Crystal record: In4GaAl3P8 (P-4m2)

This crystal was built from In4GaAl3Sb8 (P-4m2; itself made from InAlSb2 by substitution) by replacing Sb by P.

How was it computed?
r2SCAN: meta-GGA DFT (our DFT code), gave the structure
HSE06: hybrid DFT (VASP), at the r2SCAN geometry

Computing times, on virtual CPUs of a shared AMD EPYC server
Method | k-points | One run
r2SCAN (our DFT code) | 6×6×1 | 50 s on 1 CPU
SCAN (VASP) | 6×6×1 | not given
TASK (VASP) | 6×6×1 | not given
HSE06 (VASP) | 4×4×1 | not given
M08-HX (VASP) | 4×4×1 | not given
One run is the wall time to compute the 16-atom cell from scratch, at fixed geometry with those k-points, plus any analysis of its bands, orbitals and charges, which differs between methods.

The formation energy's elemental references include orthorhombic P. For the thermal conductivity, force constants were fitted to randomly displaced supercells, with k-meshes of their own, for the phonons' Boltzmann equation with three-phonon, four-phonon and isotope scattering. The crystal is perfect, ordered and at its 0 K volume, and conduction and scattering by electrons are left out. With r2SCAN or PBEsol, half of about 90 measured crystals came within a fifth and nine in ten within a factor of 2, not counting the softest and most anharmonic, for which no value is given. A random alloy can conduct several times less than an ordered one, and tens of times less if its masses differ widely. A learned potential lacks long-range dipole forces, and is typically 10 to 25% from DFT.

Where are the atoms?
The crystal is tetragonal (P-4m2). Its primitive cell in extended XYZ format, in Å:
16
Lattice="4.0144 0 0 0 4.0144 0 0 0 22.7845" pbc="T T T"
Al 0 0 17.089
Al 0 0 0
Al 0 0 5.695
Ga 0 0 11.392
In 2.007 2.007 19.937
In 2.007 2.007 2.848
In 2.007 2.007 8.543
In 2.007 2.007 14.241
P 0 2.007 18.385
P 2.007 0 21.488
P 0 2.007 1.296
P 2.007 0 4.399
P 0 2.007 6.991
P 2.007 0 10.089
P 0 2.007 12.695
P 2.007 0 15.793

What is known of its stability?
At 0 K, r2SCAN finds no imaginary vibration at the zone centre.

What does the calculation predict?
Property | r2SCAN | HSE06
Band gap (eV) | 1.90 | 2.28
Formation energy (eV/atom) | −0.516 | n/a
Volume per atom (Å³) | 22.95 | n/a
Mean lattice thermal conductivity at 300 K (W/(m K)) | 33.1 | n/a

In r2SCAN the gap is nearly direct; the valence edge is mainly P p; the conduction edge is mainly In p, P s and Al p. M08-HX typically makes a semiconductor's gap 2.1 eV too wide. The hybrid M08-HX in the program VASP disagrees on the band gap, giving 4.04 eV. BLYP in the program VASP disagrees on the band gap, giving 0.97 eV.